Eu2Mg7F18 (P-1)

The starting structure is that of Ba2Zn7F18 (P-1), with Ba replaced by Eu, and Zn replaced by Mg.

Method
VASP relaxed the atoms and the lattice in PBE+U, with PBE PAW potentials (F, Mg, Eu), a 520 eV cutoff, Gaussian smearing of 0.05 eV, U = 6 eV on Eu f and 4×4×3 k-points along the computed cell's own vectors. The spins are collinear and spin–orbit coupling is left out, so no moment has an orbital part. An atom's moment is the part within a sphere round it, so the atoms' moments needn't add up to the cell's. In a test, a search of spin orders like the one below ended with antiparallel spins for three in four known antiferromagnets, and with parallel ones for seven in eight ferromagnets.

Computing times, on virtual CPUs of a shared Intel Xeon server
Method | k-points | Work | Runs | Total CPU time
PBE+U (VASP) | 4×4×3 | 1 cell of 27 atoms, relaxed | 3 | 4.7 h
A total includes any relaxation, mostly from another method's geometry, and further runs for band edges, spin states, other properties or references, whose cells and meshes can differ.

The PBE+U formation energy is against the pure elements, each relaxed by the same method. It includes the fitted corrections of Wang et al. (2021) that the Materials Project uses: −0.462 eV for each F. In a test on known compounds, such values lay typically 0.05 eV per atom from measured enthalpies, and over 0.18 in one case of ten. It doesn't show whether the crystal is stable against other compounds.

Structure
The crystal is triclinic (P-1). Its 27-atom cell in extended XYZ format, in Å:
27
Lattice="6.8483 0.0237 -0.0357 -3.1312 6.4877 -0.0194 -0.4162 -0.8419 7.4318" pbc="T T T"
F 1.53 3.278 2.347
F 1.771 2.391 5.03
F -2.037 4.155 6.884
F 5.338 1.515 0.492
F 1.551 5.87 4.108
F 1.749 -0.201 3.269
F 3.928 4.256 4.26
F -0.627 1.413 3.117
F 3.421 5.442 1.76
F -0.12 0.227 5.616
F 1.889 4.654 6.536
F 1.412 1.016 0.84
F -1.172 3.77 2.174
F 4.473 1.9 5.202
F 0.496 5.887 1.368
F 2.804 -0.218 6.009
F 3.127 3.16 0.082
F 0.174 2.51 7.295
Mg -0.208 -0.421 3.716
Mg -1.455 5.535 1.309
Mg 4.756 0.135 6.067
Mg 3.334 3.361 5.9
Mg -0.033 2.309 1.477
Mg 1.879 4.605 0.881
Mg 1.422 1.065 6.495
Eu -0.296 4.059 4.651
Eu 3.597 1.61 2.726

Spin moments in μB, in the same order of atoms:
PBE+U: 0.00 0.00 0.00 0.00 −0.01 −0.01 0.00 0.00 0.00 0.00 0.00 0.00 0.00 0.00 0.00 0.00 0.00 0.00 0.00 0.00 0.00 0.00 0.00 0.00 0.00 6.74 6.74

Results
Property | Method and value
Net spin moment of the 27-atom cell | PBE+U gives 14.00 μB
Formation energy | PBE+U gives −3.884 eV/atom
Volume | PBE+U gives 12.24 Å³ per atom

In PBE+U the state given has parallel spins, and a gap at the computed k-points. Its spins started with sizes of 7 μB on Eu. The crystal was first relaxed from a start with parallel spins, and one other pattern of signs was then tried at that geometry. The first state is the one given. The other had antiparallel spins that cancel, and lay within 1 meV per atom of Eu of it, above or below. So small a difference leaves the true order open. The relaxation kept the symmetry of the atoms and their starting spins. Any distortions of under 0.02 Å were then averaged out.